Relaxed structures from a DFT study of interstitial Cr in ZrO2 (P21/c)

They can include metastable forms and reference structures, such as a clean host or a free molecule. Learned potentials proposed many of the starting structures, and made any amorphous part.

A periodic cell (CrO96Zr48, charge +3, atomic moments summing to 2.7 μB), relaxed in r2SCAN:
145
Lattice="-4.2916 10.4506 -5.2504 -4.2916 -10.4506 -5.2504 -6.8758 0 10.5295" pbc="T T T"
Zr -7.694 0.163 -8.946
O -8.778 -1.347 -7.762
O -6.929 -4.376 -7.041
O -6.918 0.822 -7.045
Zr -10.36 -0.214 -6.784
Zr -8.018 2.398 -6.428
Zr -8.111 -2.83 -6.347
O -6.365 -1.761 -6.084
O -6.309 3.447 -6.128
O -4.527 -3.972 -5.373
O -9.651 1.287 -5.363
O -4.532 1.257 -5.359
O -4.536 6.488 -5.366
O -4.652 -9.242 -5.297
O -9.211 -1.256 -5.14
O -7.367 -3.46 -4.425
O -7.392 1.804 -4.43
O -7.361 7.021 -4.428
Zr -5.614 -2.407 -4.176
Zr -5.612 2.839 -4.153
Zr -5.706 -7.62 -4.094
Zr -10.795 -2.374 -4.138
Zr -5.617 8.057 -4.146
Zr -8.48 0.185 -3.753
Zr -8.571 -4.979 -3.729
Zr -3.373 -5.01 -3.728
Zr -3.413 0.216 -3.729
Zr -3.386 5.434 -3.732
Zr -8.481 5.494 -3.716
O -6.822 -6.05 -3.462
O -6.799 -0.829 -3.49
O -6.764 4.397 -3.468
O -11.997 -0.851 -3.4
O -4.953 -3.87 -2.752
O -4.96 -9.105 -2.715
O -10.124 -3.845 -2.718
O -5 1.352 -2.735
O -10.474 1.561 -2.652
O -4.947 6.571 -2.736
O -4.485 -6.569 -2.55
O -9.555 3.934 -2.571
O -9.654 -1.283 -2.506
O -4.526 -1.334 -2.512
O -4.465 3.879 -2.511
O -2.642 -4.373 -1.812
O -7.787 -4.327 -1.817
O -2.681 0.845 -1.796
O -12.979 0.929 -1.767
O -7.927 0.866 -1.843
O -7.767 6.127 -1.803
Zr -6.029 -5.36 -1.588
Zr -11.2 -0.274 -1.46
Zr -6.079 -0.196 -1.516
Zr -6.039 5.019 -1.521
Zr -8.973 -2.831 -1.089
Zr -3.824 -2.815 -1.108
Zr -8.978 2.447 -1.066
Zr -3.838 2.395 -1.101
Zr -8.956 7.64 -1.087
O -7.199 -6.927 -0.835
O -2.088 -1.768 -0.827
O -12.412 -1.731 -0.787
O -7.26 -1.717 -0.818
O -2.064 3.435 -0.828
O -7.247 3.496 -0.819
O -7.251 8.735 -0.795
O -10.545 -3.962 -0.089
O -5.398 -3.924 -0.109
O -10.568 1.248 -0.072
O -5.436 1.273 -0.112
O -10.533 6.505 -0.092
O -5.404 6.511 -0.105
O -4.773 -6.398 0.006
O -10.047 -6.497 0.138
O -10.065 -1.288 0.13
O -4.925 -1.247 0.107
O -10.112 3.966 0.099
O -4.921 3.97 0.116
Zr -6.205 -7.54 0.847
O -13.374 -3.492 0.845
O -8.19 -3.538 0.817
O -8.238 1.765 0.826
O -8.224 6.983 0.838
O -8.212 -8.658 0.922
O -13.438 1.751 0.868
O -3.134 1.774 0.857
Zr -11.646 -2.412 1.132
Zr -6.484 -2.384 1.099
Zr -11.643 2.791 1.141
Zr -6.487 2.84 1.112
Zr -9.415 -5.003 1.529
Zr -9.401 0.216 1.543
Zr -4.273 0.217 1.541
Zr -9.395 5.448 1.55
O -12.814 -0.877 1.826
O -7.668 -0.864 1.809
O -2.518 -0.847 1.813
O -12.809 4.357 1.77
O -7.666 4.367 1.818
O -7.651 -6.25 1.863
O -10.952 -3.92 2.529
O -5.827 -3.875 2.529
O -10.988 1.338 2.539
O -5.832 1.36 2.539
O -10.981 6.568 2.531
Cr -7.939 -7.969 2.689
O -5.343 -1.339 2.745
O -10.491 3.869 2.741
O -10.502 9.103 2.748
O -10.411 -6.652 2.768
O -10.488 -1.37 2.752
O -5.338 3.892 2.759
O -8.618 -4.397 3.45
O -8.658 0.863 3.461
O -3.501 0.897 3.496
O -8.66 6.089 3.467
Zr -12.097 -5.442 3.749
Zr -6.841 -5.36 3.739
Zr -6.931 -0.219 3.73
Zr -12.05 5.019 3.734
Zr -6.929 5.01 3.747
Zr -12.042 -0.241 3.755
Zr -9.819 -2.847 4.163
Zr -9.835 2.395 4.177
Zr -4.7 2.423 4.155
Zr -9.848 7.609 4.177
Zr -10.108 -8.078 4.343
O -8.097 -7.068 4.355
O -8.093 -1.763 4.434
O -8.082 3.465 4.455
O -6.222 1.259 5.174
O -10.965 -6.507 5.405
O -10.913 -1.286 5.382
O -5.79 -1.277 5.371
O -10.906 3.96 5.385
O -10.924 9.17 5.377
O -9.081 -3.489 6.079
O -9.083 1.736 6.102
Zr -7.37 -2.408 6.366
Zr -7.356 2.81 6.375
Zr -5.182 0.135 6.781
O -8.554 -0.886 7.076
O -8.487 4.363 7.085
O -6.729 1.311 7.832
Zr -7.832 -0.248 8.989

A periodic cell (CrO48Zr24, charge +3, atomic moments summing to 2.6 μB), relaxed in r2SCAN:
73
Lattice="6.0144 -5.2253 -5.2696 6.0144 5.2253 -5.2696 3.4302 0 10.5104" pbc="T T T"
O 8.521 0.997 -7.091
Zr 10.314 -0.216 -6.793
Zr 7.433 -2.819 -6.464
O 9.126 -1.725 -6.151
O 10.889 1.304 -5.417
O 6.382 -1.181 -5.277
O 11.421 -1.227 -5.175
O 6.187 3.99 -5.132
O 8.066 -3.406 -4.479
O 8.05 1.817 -4.488
Zr 9.831 -2.359 -4.175
Zr 9.837 2.829 -4.18
Zr 12.054 0.243 -3.762
Zr 6.95 0.267 -3.723
O 8.676 -0.803 -3.498
O 5.288 -3.795 -2.789
O 10.48 1.392 -2.775
O 5.327 1.387 -2.728
Cr 3.075 -2.645 -2.615
O 5.867 -1.289 -2.6
O 10.978 -1.315 -2.55
O 5.806 3.931 -2.533
O 7.633 -4.347 -1.853
O 2.549 0.845 -1.847
O 7.677 0.916 -1.836
O 12.789 0.902 -1.794
Zr 9.403 -0.192 -1.564
Zr 14.499 -0.184 -1.585
Zr 4.333 -0.092 -1.546
Zr 6.494 -2.794 -1.135
Zr 6.508 2.451 -1.112
O 3.021 -1.777 -0.987
O 8.212 -1.722 -0.871
O 8.241 3.511 -0.85
O 4.918 1.32 -0.12
O 10.11 1.289 -0.121
O 5.326 -1.237 0.048
O 10.528 -1.264 0.055
O 7.199 -3.449 0.785
O 7.238 1.772 0.797
O 12.401 1.844 0.928
Zr 8.938 -2.401 1.046
Zr 8.949 2.857 1.073
Zr 11.11 0.147 1.471
Zr 0.933 0.245 1.517
Zr 6.039 0.249 1.493
O 2.646 -0.831 1.725
O 7.768 -0.856 1.762
O 12.894 -0.792 1.785
O 7.786 4.402 1.785
O 9.645 -3.874 2.463
O 4.459 1.372 2.486
O 9.595 1.353 2.528
O 4.954 -1.327 2.71
O 10.117 -1.33 2.657
O 10.104 3.876 2.729
O 6.773 0.872 3.417
Zr 8.501 -0.195 3.642
Zr 3.38 -0.182 3.697
Zr 5.597 -2.767 4.12
Zr 5.608 2.412 4.112
Zr 10.462 2.427 4.289
O 7.386 -1.738 4.418
O 7.364 3.472 4.418
O 9.247 -3.925 5.063
O 4.024 1.277 5.11
O 9.069 1.251 5.195
O 4.549 -1.251 5.355
Zr 8.413 -2.34 6.128
O 6.325 1.762 6.081
Zr 8.009 2.873 6.392
Zr 5.147 0.244 6.741
O 6.932 -0.979 7.065

A periodic cell (CrO48Zr24, charge +6), relaxed in HSE06:
73
Lattice="6.0144 -5.2253 -5.2696 6.0144 5.2253 -5.2696 3.4302 0 10.5104" pbc="T T T"
O 8.513 0.941 -7.039
Zr 10.153 -0.239 -6.738
Zr 7.283 2.424 -6.379
O 9.053 -1.823 -6.016
O 10.964 1.235 -5.344
O 11.408 -1.346 -5.152
O 6.279 -1.235 -5.217
O 6.254 4.006 -5.134
O 8.099 -3.665 -4.47
O 8.192 1.864 -4.486
Zr 10.01 2.697 -4.18
Zr 9.95 -2.267 -4.056
Zr 7.077 0.279 -3.829
Zr 12.159 0.197 -3.72
Zr 6.563 -5.049 -3.59
O 8.732 -0.838 -3.491
O 5.233 -3.866 -2.675
O 6.037 -1.457 -2.697
O 5.394 1.32 -2.719
O 10.563 1.34 -2.738
O 11.023 -1.307 -2.497
O 5.764 3.875 -2.493
O 7.686 -4.421 -1.933
Zr 4.665 -0.362 -1.866
O 7.688 0.847 -1.882
O 12.893 0.91 -1.867
Zr 9.432 -0.204 -1.498
Zr 14.561 -0.211 -1.549
O 2.461 0.755 -1.51
Zr 6.671 2.477 -1.168
Zr 6.604 -2.888 -1.076
O 8.303 3.489 -0.956
O 8.3 -1.781 -0.846
O 3.054 -1.34 -0.685
O 10.057 1.278 -0.122
O 5.511 -1.352 0.001
O 4.466 0.914 0.027
O 10.578 -1.264 0.119
Cr 2.93 0.279 0.075
O 7.09 1.728 0.698
O 12.395 1.725 0.748
O 7.336 -3.556 0.756
Zr 9.018 -2.401 1.076
Zr 8.974 2.798 1.084
O 2.706 -0.662 1.514
Zr 11.217 0.239 1.507
Zr 6.155 0.136 1.608
O 7.807 -0.904 1.831
O 7.822 4.299 1.817
O 12.932 -0.861 1.853
O 9.755 -3.872 2.516
O 4.506 1.393 2.533
O 9.616 1.375 2.504
O 4.886 -1.324 2.689
O 10.104 -1.295 2.708
O 10.144 3.891 2.734
O 6.819 0.882 3.432
Zr 8.543 -0.17 3.729
Zr 3.467 -0.109 3.749
Zr 5.637 -2.84 4.15
Zr 10.673 -2.652 4.094
Zr 5.654 2.429 4.181
O 7.335 -1.692 4.446
O 7.377 3.483 4.481
O 9.266 1.311 5.144
O 9.214 -3.911 5.166
O 4.1 1.256 5.152
O 4.509 -1.265 5.375
Zr 8.09 -2.439 6.239
O 6.389 1.685 6.154
Zr 8.044 2.818 6.351
Zr 5.157 0.146 6.75
O 6.94 -0.935 7.145

A periodic cell (CrO48Zr24, charge +5, net moment 1 μB), relaxed in HSE06:
73
Lattice="6.0144 -5.2253 -5.2696 6.0144 5.2253 -5.2696 3.4302 0 10.5104" pbc="T T T"
O 8.513 0.915 -7.04
Zr 10.166 -0.244 -6.746
Zr 7.339 2.438 -6.377
O 9.054 -1.822 -6.062
O 10.977 1.226 -5.346
O 11.398 -1.354 -5.162
O 6.268 -1.225 -5.209
O 6.294 4.04 -5.15
O 8.191 1.846 -4.469
O 8.116 -3.584 -4.43
Zr 10.006 2.708 -4.209
Zr 9.913 -2.316 -4.087
Zr 7.062 0.277 -3.817
Zr 12.142 0.182 -3.722
Zr 6.574 -4.998 -3.596
O 8.733 -0.832 -3.506
O 5.231 -3.845 -2.67
O 6.031 -1.446 -2.669
O 5.394 1.329 -2.718
O 10.564 1.332 -2.745
O 11.017 -1.328 -2.505
O 5.781 3.89 -2.508
O 7.677 -4.433 -1.902
O 7.683 0.839 -1.864
O 12.881 0.892 -1.854
Zr 4.659 -0.361 -1.795
Zr 14.569 -0.209 -1.554
Zr 9.435 -0.209 -1.516
O 2.387 0.679 -1.506
Zr 6.648 2.474 -1.163
Zr 6.61 -2.885 -1.066
O 8.294 3.48 -0.948
O 8.313 -1.791 -0.847
O 3.155 -1.499 -0.747
O 10.061 1.275 -0.131
O 5.559 -1.341 0.031
O 4.452 0.948 0.016
O 10.58 -1.261 0.119
Cr 2.85 0.221 0.065
O 7.096 1.736 0.708
O 7.332 -3.551 0.779
O 12.379 1.754 0.764
Zr 9.013 -2.39 1.089
Zr 8.976 2.797 1.081
O 2.668 -0.701 1.506
Zr 11.221 0.237 1.506
Zr 6.124 0.153 1.588
O 7.806 -0.882 1.822
O 12.955 -0.841 1.828
O 7.822 4.301 1.813
O 9.744 -3.865 2.522
O 9.628 1.375 2.496
O 4.503 1.376 2.552
O 4.876 -1.33 2.686
O 10.107 -1.298 2.716
O 10.146 3.886 2.719
O 6.818 0.888 3.434
Zr 8.546 -0.158 3.719
Zr 3.461 -0.118 3.752
Zr 5.637 -2.841 4.141
Zr 10.673 -2.665 4.128
Zr 5.655 2.429 4.183
O 7.337 -1.693 4.433
O 7.394 3.479 4.475
O 9.278 1.329 5.138
O 9.189 -3.898 5.173
O 4.102 1.254 5.16
O 4.512 -1.262 5.37
O 6.387 1.713 6.163
Zr 8.074 -2.406 6.254
Zr 8.066 2.82 6.346
Zr 5.166 0.154 6.756
O 6.967 -0.872 7.123

A periodic cell (CrO48Zr24, charge +4, net moment 2 μB), relaxed in HSE06:
73
Lattice="6.0144 -5.2253 -5.2696 6.0144 5.2253 -5.2696 3.4302 0 10.5104" pbc="T T T"
O 8.52 0.915 -7.052
Zr 10.182 -0.233 -6.75
Zr 7.35 2.435 -6.376
O 9.058 -1.789 -6.06
O 10.966 1.233 -5.345
O 11.401 -1.344 -5.157
O 6.273 -1.234 -5.209
O 6.298 4.03 -5.144
O 8.18 1.82 -4.469
O 8.108 -3.551 -4.427
Zr 9.975 2.734 -4.195
Zr 9.895 -2.322 -4.096
Zr 7.044 0.261 -3.813
Zr 12.131 0.187 -3.723
Zr 6.631 -5.005 -3.589
O 8.724 -0.832 -3.494
O 5.256 -3.851 -2.679
O 5.998 -1.431 -2.655
O 5.397 1.334 -2.738
O 10.551 1.335 -2.743
O 11.01 -1.333 -2.506
O 5.788 3.887 -2.504
O 7.662 -4.43 -1.846
Zr 4.598 -0.335 -1.805
O 7.672 0.835 -1.849
O 12.867 0.876 -1.844
Zr 14.569 -0.209 -1.554
O 2.455 0.728 -1.578
Zr 9.429 -0.21 -1.516
Zr 6.583 -2.871 -1.063
Zr 6.623 2.455 -1.146
O 8.283 3.464 -0.939
O 8.301 -1.79 -0.845
O 3.145 -1.541 -0.762
O 10.063 1.273 -0.128
O 5.532 -1.328 0.039
O 4.52 1.002 -0.002
O 10.577 -1.263 0.114
Cr 2.893 0.217 0.072
O 7.117 1.746 0.73
O 7.303 -3.521 0.804
O 12.386 1.754 0.768
Zr 9.006 -2.39 1.09
Zr 8.978 2.805 1.08
Zr 11.222 0.233 1.506
O 2.66 -0.737 1.567
Zr 6.109 0.163 1.575
O 7.812 -0.865 1.805
O 12.959 -0.842 1.819
O 7.824 4.318 1.805
O 9.721 -3.866 2.521
O 9.634 1.372 2.492
O 4.497 1.37 2.553
O 4.902 -1.338 2.697
O 10.116 -1.309 2.716
O 10.142 3.886 2.724
O 6.816 0.878 3.437
Zr 8.551 -0.17 3.712
Zr 3.447 -0.138 3.742
Zr 5.639 -2.84 4.144
Zr 10.702 -2.707 4.128
Zr 5.65 2.416 4.181
O 7.357 -1.72 4.412
O 7.396 3.475 4.463
O 9.273 1.32 5.13
O 9.195 -3.916 5.17
O 4.093 1.251 5.161
O 4.514 -1.261 5.372
O 6.385 1.724 6.149
Zr 8.097 -2.414 6.256
Zr 8.073 2.825 6.339
Zr 5.175 0.169 6.775
O 6.973 -0.877 7.071

A periodic cell (CrO48Zr24, charge +3, net moment 3 μB), relaxed in HSE06:
73
Lattice="6.0144 -5.2253 -5.2696 6.0144 5.2253 -5.2696 3.4302 0 10.5104" pbc="T T T"
O 8.525 0.901 -7.066
Zr 10.189 -0.238 -6.742
Zr 7.358 2.417 -6.392
O 9.043 -1.762 -6.05
O 10.956 1.224 -5.339
O 11.391 -1.352 -5.155
O 6.272 -1.226 -5.207
O 6.459 4.102 -5.167
O 8.185 1.785 -4.479
O 8.065 -3.556 -4.439
Zr 9.948 2.753 -4.161
Zr 9.868 -2.383 -4.125
Zr 7.042 0.245 -3.808
Zr 12.115 0.181 -3.727
Zr 6.677 -4.985 -3.539
O 8.711 -0.867 -3.475
O 5.422 1.346 -2.761
O 5.263 -3.838 -2.666
O 10.542 1.329 -2.74
O 5.966 -1.401 -2.631
O 11.01 -1.349 -2.514
O 5.791 3.889 -2.498
O 7.657 -4.399 -1.797
Zr 4.547 -0.265 -1.786
O 7.681 0.839 -1.842
O 12.857 0.863 -1.838
O 2.53 0.819 -1.726
Zr 14.588 -0.187 -1.562
Zr 9.431 -0.223 -1.522
Zr 6.595 2.432 -1.125
Zr 6.545 -2.843 -1.045
O 8.257 3.461 -0.901
O 8.279 -1.775 -0.83
O 3.138 -1.606 -0.794
O 10.069 1.27 -0.129
Cr 2.729 0.082 0.025
O 4.542 1.011 -0.029
O 5.497 -1.329 0.061
O 10.583 -1.263 0.105
O 7.132 1.745 0.745
O 7.284 -3.508 0.822
O 12.392 1.759 0.781
Zr 8.994 -2.384 1.085
Zr 8.98 2.813 1.08
Zr 6.068 0.172 1.549
Zr 11.226 0.231 1.499
O 2.68 -0.786 1.72
O 7.805 -0.856 1.799
O 12.968 -0.845 1.814
O 7.82 4.326 1.804
O 9.691 -3.869 2.514
O 9.643 1.365 2.486
O 4.499 1.357 2.554
O 4.952 -1.35 2.722
O 10.117 -1.319 2.711
O 10.145 3.885 2.71
O 6.824 0.891 3.427
Zr 3.44 -0.17 3.731
Zr 8.546 -0.177 3.699
Zr 10.721 -2.743 4.12
Zr 5.648 -2.842 4.153
Zr 5.662 2.413 4.17
O 7.362 -1.721 4.411
O 7.452 3.484 4.468
O 9.272 1.335 5.12
O 9.176 -3.907 5.163
O 4.109 1.264 5.156
O 4.514 -1.26 5.369
O 6.414 1.747 6.118
Zr 8.113 -2.4 6.268
Zr 8.09 2.831 6.337
Zr 5.194 0.195 6.784
O 6.978 -0.86 7.043

A periodic cell (CrO48Zr24, charge +2, net moment 4 μB), relaxed in HSE06:
73
Lattice="6.0144 -5.2253 -5.2696 6.0144 5.2253 -5.2696 3.4302 0 10.5104" pbc="T T T"
O 8.518 0.899 -7.082
Zr 10.193 -0.227 -6.752
Zr 7.302 -2.767 -6.384
Zr 7.34 2.402 -6.386
O 9.045 -1.743 -6.051
O 10.934 1.258 -5.357
O 6.262 -1.258 -5.202
O 11.397 -1.287 -5.143
O 6.224 3.968 -5.118
O 8.154 1.768 -4.484
O 8.073 -3.502 -4.411
Zr 9.914 2.766 -4.177
Zr 9.871 -2.363 -4.143
Zr 7.011 0.23 -3.814
Zr 12.103 0.198 -3.733
Zr 6.677 -5.033 -3.582
O 8.702 -0.852 -3.476
O 5.409 1.331 -2.813
O 10.525 1.332 -2.753
O 5.261 -3.859 -2.695
O 5.938 -1.399 -2.619
O 10.985 -1.355 -2.519
O 5.769 3.874 -2.48
O 7.625 -4.404 -1.801
Zr 4.519 -0.24 -1.755
O 7.663 0.844 -1.841
O 12.842 0.87 -1.839
O 2.581 0.867 -1.748
Zr 9.411 -0.22 -1.53
Zr 14.546 -0.222 -1.545
Zr 6.527 -2.847 -1.072
Zr 6.526 2.389 -1.097
O 8.236 3.471 -0.861
O 8.253 -1.771 -0.839
O 3.093 -1.641 -0.805
O 4.887 1.216 -0.152
O 10.073 1.269 -0.141
O 5.443 -1.294 0.051
O 10.55 -1.269 0.103
Cr 2.725 0.096 0.056
O 7.256 -3.493 0.815
O 7.227 1.75 0.786
O 12.393 1.742 0.771
Zr 8.985 -2.394 1.083
Zr 8.979 2.827 1.077
Zr 6.077 0.206 1.509
Zr 11.213 0.225 1.494
O 7.797 -0.865 1.783
O 12.939 -0.868 1.814
O 2.605 -0.832 1.755
O 7.812 4.344 1.811
O 9.688 -3.874 2.516
O 4.475 1.335 2.494
O 9.643 1.359 2.477
O 4.929 -1.351 2.706
O 10.109 -1.331 2.715
O 10.133 3.895 2.747
O 6.803 0.874 3.411
Zr 3.395 -0.204 3.726
Zr 8.533 -0.195 3.69
Zr 5.632 -2.835 4.142
Zr 5.623 2.385 4.15
O 7.36 -1.736 4.407
O 7.352 3.475 4.44
O 4.058 1.255 5.138
O 9.246 1.283 5.096
O 9.194 -3.95 5.161
O 4.53 -1.262 5.37
O 6.376 1.715 6.074
Zr 8.106 -2.407 6.278
Zr 8.071 2.824 6.325
Zr 5.191 0.198 6.787
O 6.967 -0.875 7.046

A periodic cell (CrO48Zr24, charge +1, net moment 3 μB), relaxed in HSE06:
73
Lattice="6.0144 -5.2253 -5.2696 6.0144 5.2253 -5.2696 3.4302 0 10.5104" pbc="T T T"
O 8.515 0.878 -7.088
Zr 10.219 -0.219 -6.771
Zr 7.309 -2.774 -6.374
Zr 7.334 2.379 -6.382
O 9.061 -1.741 -6.072
O 10.934 1.269 -5.367
O 6.264 -1.269 -5.188
O 11.408 -1.262 -5.151
O 6.21 3.937 -5.133
O 8.139 1.747 -4.477
O 8.098 -3.476 -4.425
Zr 9.871 -2.376 -4.166
Zr 9.899 2.771 -4.18
Zr 6.985 0.218 -3.783
Zr 12.103 0.206 -3.739
Zr 6.754 -5.031 -3.61
O 8.695 -0.857 -3.472
O 5.405 1.345 -2.798
O 10.527 1.334 -2.758
O 5.267 -3.849 -2.701
O 5.924 -1.386 -2.589
O 10.985 -1.356 -2.525
O 5.778 3.873 -2.486
O 7.647 -4.38 -1.797
O 2.558 0.871 -1.773
O 7.68 0.86 -1.837
O 12.843 0.871 -1.837
Zr 4.441 -0.204 -1.689
Zr 9.411 -0.222 -1.538
Zr 14.553 -0.223 -1.542
Zr 6.506 -2.831 -1.092
Zr 6.526 2.396 -1.102
O 8.242 -1.756 -0.833
O 3.079 -1.718 -0.829
O 8.241 3.487 -0.844
O 4.948 1.286 -0.142
O 10.081 1.269 -0.143
Cr 2.619 0.019 0.013
O 5.425 -1.278 0.077
O 10.547 -1.271 0.102
O 7.251 -3.487 0.811
O 7.258 1.746 0.794
O 12.396 1.742 0.78
Zr 8.978 -2.394 1.081
Zr 8.985 2.831 1.08
Zr 6.075 0.217 1.504
Zr 11.216 0.224 1.496
O 2.62 -0.87 1.773
O 7.793 -0.869 1.789
O 12.938 -0.871 1.805
O 7.811 4.347 1.812
O 9.677 -3.876 2.506
O 4.482 1.333 2.492
O 9.643 1.352 2.48
O 4.946 -1.351 2.719
O 10.106 -1.335 2.72
O 10.132 3.89 2.745
O 6.806 0.875 3.414
Zr 3.4 -0.207 3.724
Zr 8.529 -0.208 3.698
Zr 5.641 -2.835 4.146
Zr 5.626 2.388 4.147
O 7.364 -1.739 4.416
O 7.343 3.481 4.435
O 9.194 -3.949 5.146
O 4.059 1.259 5.132
O 9.231 1.261 5.105
O 4.537 -1.262 5.37
O 6.375 1.722 6.068
Zr 8.116 -2.402 6.315
Zr 8.084 2.827 6.332
Zr 5.196 0.203 6.778
O 6.961 -0.865 7.038

A periodic cell (CrO48Zr24, net moment 2 μB), relaxed in HSE06:
73
Lattice="6.0144 -5.2253 -5.2696 6.0144 5.2253 -5.2696 3.4302 0 10.5104" pbc="T T T"
O 8.515 0.879 -7.094
Zr 10.226 -0.213 -6.76
Zr 7.313 -2.789 -6.372
Zr 7.329 2.372 -6.375
O 9.057 -1.734 -6.07
O 10.952 1.259 -5.372
O 6.264 -1.266 -5.199
O 11.404 -1.253 -5.14
O 6.195 3.934 -5.132
O 8.13 1.751 -4.502
O 8.108 -3.488 -4.438
Zr 9.866 -2.366 -4.165
Zr 6.984 0.236 -3.796
Zr 12.091 0.233 -3.741
Zr 6.763 -5.046 -3.599
O 8.697 -0.849 -3.478
O 5.407 1.343 -2.802
O 5.258 -3.844 -2.702
O 10.549 1.352 -2.745
O 5.93 -1.39 -2.617
O 10.985 -1.354 -2.52
O 5.754 3.869 -2.47
O 7.693 0.87 -1.857
O 7.661 -4.379 -1.803
O 12.86 0.894 -1.841
O 2.565 0.858 -1.747
Zr 4.453 -0.215 -1.644
Zr 9.42 -0.216 -1.546
Zr 14.549 -0.226 -1.536
Zr 6.506 -2.833 -1.112
Zr 6.53 2.39 -1.105
O 8.279 -1.769 -0.852
O 3.085 -1.726 -0.855
O 8.229 3.503 -0.807
O 4.969 1.327 -0.159
O 10.077 1.27 -0.139
O 5.587 -1.302 0.008
O 10.557 -1.265 0.107
Cr 2.64 -0.008 0.056
O 7.275 -3.508 0.798
O 7.262 1.724 0.783
O 12.4 1.733 0.773
Zr 3.897 -2.36 1.041
Zr 8.975 -2.386 1.075
Zr 8.961 2.828 1.09
Zr 6.01 0.194 1.486
Zr 11.218 0.226 1.498
O 2.523 -0.916 1.837
O 7.777 -0.894 1.8
O 12.93 -0.878 1.812
O 7.795 4.335 1.834
O 9.686 -3.88 2.502
O 4.455 1.342 2.491
O 9.641 1.349 2.483
O 4.961 -1.323 2.724
O 10.103 -1.339 2.718
O 10.126 3.889 2.752
O 6.8 0.893 3.4
Zr 3.387 -0.216 3.727
Zr 8.512 -0.214 3.682
Zr 5.627 -2.837 4.142
Zr 5.619 2.381 4.145
O 7.346 -1.719 4.434
O 7.33 3.49 4.451
O 9.192 -3.942 5.132
O 4.071 1.248 5.131
O 9.209 1.26 5.099
O 4.532 -1.269 5.383
O 6.374 1.714 6.074
Zr 8.121 -2.391 6.316
Zr 8.076 2.825 6.342
Zr 5.203 0.191 6.788
O 6.96 -0.869 7.056

A periodic cell (CrO48Zr24, charge -1, net moment 1 μB), relaxed in HSE06:
73
Lattice="6.0144 -5.2253 -5.2696 6.0144 5.2253 -5.2696 3.4302 0 10.5104" pbc="T T T"
O 8.508 0.876 -7.083
Zr 10.23 -0.216 -6.758
Zr 7.342 2.384 -6.359
Zr 7.321 -2.858 -6.332
O 9.062 -1.728 -6.059
O 10.949 1.264 -5.366
O 6.256 -1.262 -5.206
O 11.423 -1.245 -5.137
O 6.133 3.891 -5.123
O 8.129 1.765 -4.488
O 8.106 -3.447 -4.399
Zr 9.876 -2.353 -4.164
Zr 6.979 0.229 -3.81
Zr 6.755 -5.043 -3.668
Zr 12.101 0.239 -3.733
O 8.715 -0.821 -3.483
O 5.434 1.354 -2.818
O 5.239 -3.851 -2.696
O 10.552 1.359 -2.745
O 5.97 -1.406 -2.64
O 10.988 -1.355 -2.52
O 5.747 3.87 -2.471
O 7.651 -4.379 -1.819
O 2.647 0.894 -1.784
O 7.687 0.863 -1.846
O 12.863 0.898 -1.843
Zr 4.451 -0.214 -1.688
Zr 9.412 -0.218 -1.545
Zr 14.577 -0.226 -1.527
Zr 6.497 -2.836 -1.126
Zr 6.521 2.389 -1.109
O 8.283 -1.773 -0.853
O 3.073 -1.704 -0.827
O 8.223 3.499 -0.813
O 4.964 1.335 -0.152
O 10.065 1.267 -0.144
O 5.606 -1.308 0.022
O 10.555 -1.265 0.109
Cr 2.717 0.058 0.066
O 7.285 -3.52 0.794
O 7.262 1.723 0.782
O 12.374 1.738 0.783
Zr 3.903 -2.345 1.039
Zr 8.981 -2.392 1.081
Zr 8.963 2.824 1.091
Zr 6.006 0.191 1.482
Zr 11.209 0.222 1.508
O 2.531 -0.898 1.825
O 7.778 -0.902 1.795
O 12.916 -0.881 1.82
O 7.802 4.328 1.841
O 9.681 -3.908 2.515
O 4.453 1.342 2.492
O 9.637 1.344 2.478
O 10.097 -1.365 2.715
O 4.957 -1.321 2.73
O 10.143 3.881 2.75
O 6.806 0.89 3.389
Zr 3.367 -0.209 3.72
Zr 8.527 -0.23 3.683
Zr 5.631 -2.838 4.148
Zr 5.628 2.372 4.139
O 7.332 -1.711 4.432
O 7.31 3.496 4.448
O 4.066 1.248 5.134
O 9.214 1.249 5.091
O 9.083 -3.92 5.163
O 4.52 -1.268 5.382
O 6.373 1.699 6.051
Zr 8.133 -2.405 6.32
Zr 8.062 2.823 6.353
Zr 5.204 0.188 6.79
O 6.949 -0.881 7.047
